Relaxed structures: SrPd2Al

In SrPd2Al, every Sr atom was replaced by Ca, Ba or La. Each began in the structure of SrPd2Al, and the atoms and the lattice relaxed within its symmetry.

SrPd2Al (Pmmn), relaxed in N12 (VASP):
{"group": "Pmmn", "origin": 2, "cell": {"a": 4.267, "b": 6.849, "c": 5.853}, "sites": [["Al", "2b", 0.25, 0.75, 0.3697], ["Pd", "4e", 0.25, 0.0491, 0.6405], ["Sr", "2a", 0.25, 0.25, 0.1417]]}

CaPd2Al (Pmmn), relaxed in N12 (VASP):
{"group": "Pmmn", "origin": 2, "cell": {"a": 4.287, "b": 6.563, "c": 5.413}, "sites": [["Al", "2b", 0.25, 0.75, 0.3355], ["Ca", "2a", 0.25, 0.25, 0.1585], ["Pd", "4e", 0.25, 0.0389, 0.6608]]}

BaPd2Al (Pmmn), relaxed in PBEsol (our DFT code):
{"group": "Pmmn", "origin": 2, "cell": {"a": 4.3, "b": 6.962, "c": 6.174}, "sites": [["Al", "2b", 0.25, 0.75, 0.389], ["Ba", "2a", 0.25, 0.25, 0.1393], ["Pd", "4e", 0.25, 0.0544, 0.6281]]}

BaPd2Al (Pmmn), relaxed in N12 (VASP):
{"group": "Pmmn", "origin": 2, "cell": {"a": 4.315, "b": 6.958, "c": 6.164}, "sites": [["Al", "2b", 0.25, 0.75, 0.3833], ["Ba", "2a", 0.25, 0.25, 0.1405], ["Pd", "4e", 0.25, 0.0527, 0.6303]]}

LaPd2Al (Pmmn), relaxed in PBEsol (our DFT code):
{"group": "Pmmn", "origin": 2, "cell": {"a": 4.352, "b": 6.841, "c": 5.483}, "sites": [["Al", "2b", 0.25, 0.75, 0.361], ["La", "2a", 0.25, 0.25, 0.1601], ["Pd", "4e", 0.25, 0.0478, 0.6544]]}

LaPd2Al (Pmmn), relaxed in N12 (VASP):
{"group": "Pmmn", "origin": 2, "cell": {"a": 4.383, "b": 6.814, "c": 5.491}, "sites": [["Al", "2b", 0.25, 0.75, 0.3508], ["La", "2a", 0.25, 0.25, 0.1564], ["Pd", "4e", 0.25, 0.0462, 0.6522]]}

LaPd2Al (Pmmn), held on the lattice of SrPd2Al, relaxed in r2SCAN (our DFT code):
{"group": "Pmmn", "origin": 2, "cell": {"a": 4.281, "b": 6.935, "c": 5.955}, "sites": [["Al", "2b", 0.25, 0.75, 0.3743], ["La", "2a", 0.25, 0.25, 0.164], ["Pd", "4e", 0.25, 0.0483, 0.6501]]}

LaPd2Al (Pmmn), held on the lattice of SrPd2Al, relaxed in PBEsol (our DFT code):
{"group": "Pmmn", "origin": 2, "cell": {"a": 4.259, "b": 6.899, "c": 5.868}, "sites": [["Al", "2b", 0.25, 0.75, 0.3709], ["La", "2a", 0.25, 0.25, 0.1644], ["Pd", "4e", 0.25, 0.0476, 0.6512]]}

LaPd2Al (Pmmn), held on the lattice of SrPd2Al, relaxed in N12 (VASP):
{"group": "Pmmn", "origin": 2, "cell": {"a": 4.267, "b": 6.854, "c": 5.849}, "sites": [["Al", "2b", 0.25, 0.75, 0.3582], ["La", "2a", 0.25, 0.25, 0.1543], ["Pd", "4e", 0.25, 0.0457, 0.6488]]}
